Relaxed structures: MoVS3Te

One point defect at a time was put into MoVS3Te: Te-on-S antisite (site 3 of 3); S-on-Mo antisite. The perfect cell has 24 atoms. Its lattice was held, and the atoms relaxed.

A neutral Te-on-S antisite (site 3 of 3) in MoVS3Te (P3m1), 24-atom cell, spin-polarized, relaxed in PBE+D3(BJ):
{"group": "P3m1", "cell": {"a": 6.479, "c": 12.066}, "sites": [["Mo", "1a", 0, 0, 0.2349], ["Mo", "3d", 0.5003, 0.0005, 0.2339], ["S", "1a", 0, 0, 0.6399], ["S", "1c", "2/3", "1/3", 0.1105], ["S", "3d", 0.0008, 0.5004, 0.8706], ["S", "3d", 0.1664, 0.3329, 0.112], ["S", "3d", 0.5009, 0.0018, 0.6286], ["Te", "1a", 0, 0, 0.8983], ["Te", "1c", "2/3", "1/3", 0.3962], ["Te", "3d", 0.1665, 0.333, 0.3968], ["V", "1c", "2/3", "1/3", 0.75], ["V", "3d", 0.1734, 0.3468, 0.7481]]}

A neutral S-on-Mo antisite in MoVS3Te (P3m1), 24-atom cell, spin-polarized, relaxed in PBE+D3(BJ):
{"group": "P3m1", "cell": {"a": 6.479, "c": 12.066}, "sites": [["Mo", "3d", 0.5005, 0.001, 0.2352], ["S", "1a", 0, 0, 0.1735], ["S", "1a", 0, 0, 0.639], ["S", "1a", 0, 0, 0.8777], ["S", "1c", "2/3", "1/3", 0.1141], ["S", "3d", 0.1744, 0.3487, 0.1042], ["S", "3d", 0.5002, 0.0005, 0.8771], ["S", "3d", 0.5003, 0.0007, 0.6381], ["Te", "1c", "2/3", "1/3", 0.3957], ["Te", "3d", 0.1672, 0.3344, 0.4016], ["V", "1c", "2/3", "1/3", 0.7575], ["V", "3d", 0.1666, 0.3332, 0.758]]}
